Crystal record: Mg2Pt2ZnIn (P-4m2)

This crystal was derived from MgPtIn (F-43m) by replacing 50% of the In by Zn in an ordered pattern.

How was it computed?
The geometry is from r2SCAN (our DFT code, 500 eV cutoff) under symmetry constraints. Values from the hybrid HSE06 (our DFT code) and PBEsol (our DFT code) follow a separate relaxation.

Computing times, on virtual CPUs of a shared AMD EPYC server
Method | k-points | One run
r2SCAN (our DFT code) | 8×8×6 | 64 s on 1 CPU
r2SCAN (GPAW) | 8×8×6 | not given
PBEsol (our DFT code) | 8×8×6 | 41 s on 1 CPU
r2SCAN+D3(BJ)-ATM (our DFT code) | 8×8×6 | 29 s on 1 CPU
rMGGAC (VASP) | 8×8×6 | not given
HSE06 (our DFT code) | 7×7×5 | 50 s on 4 CPUs
One run is the wall time to compute the 6-atom cell from scratch, at fixed geometry with those k-points, plus any analysis of its bands, orbitals and charges, which differs between methods.

HSE06 tends to make a metal's bands too wide and its moments too large, so a GGA is often nearer to measurement. The density of states is a broadened average over interpolated bands, and can be 20% or more from the value at the Fermi level itself. The k-mesh alone can make changes of about 3% in the density of states, so its trend here is hardly resolved.

What does the calculation predict?
Property | Method and value
Formation energy (eV/atom) | r2SCAN gives −0.596, HSE06 gives −0.614, PBEsol gives −0.486
Volume per atom (Å³) | r2SCAN gives 19.78, HSE06 gives 20.02, PBEsol gives 19.59
Bulk modulus (GPa) | HSE06 gives 86, PBEsol gives 91
Density of states at E_F (states/eV per atom) | r2SCAN gives 0.39, HSE06 gives 0.33, PBEsol gives 0.41
Shear modulus (GPa) | PBEsol gives 16
Debye temperature from elasticity (K) | PBEsol gives 169

It has no band gap in r2SCAN. It has none in HSE06 either.

What is known of its stability?
At 0 K, PBEsol finds no imaginary vibration at the zone centre.

Where are the atoms?
data_Mg2Pt2ZnIn
_symmetry_space_group_name_H-M 'P-4m2'
_symmetry_Int_Tables_number 115
_cell_length_a 4.369
_cell_length_b 4.369
_cell_length_c 6.217
_cell_angle_alpha 90
_cell_angle_beta 90
_cell_angle_gamma 90
loop_
_atom_site_label
_atom_site_fract_x
_atom_site_fract_y
_atom_site_fract_z
Mg1 0 0 0
Mg2 0.5 0.5 0.5
Zn1 0 0 0.5
In1 0.5 0.5 0
Pt1 0.5 0 0.2604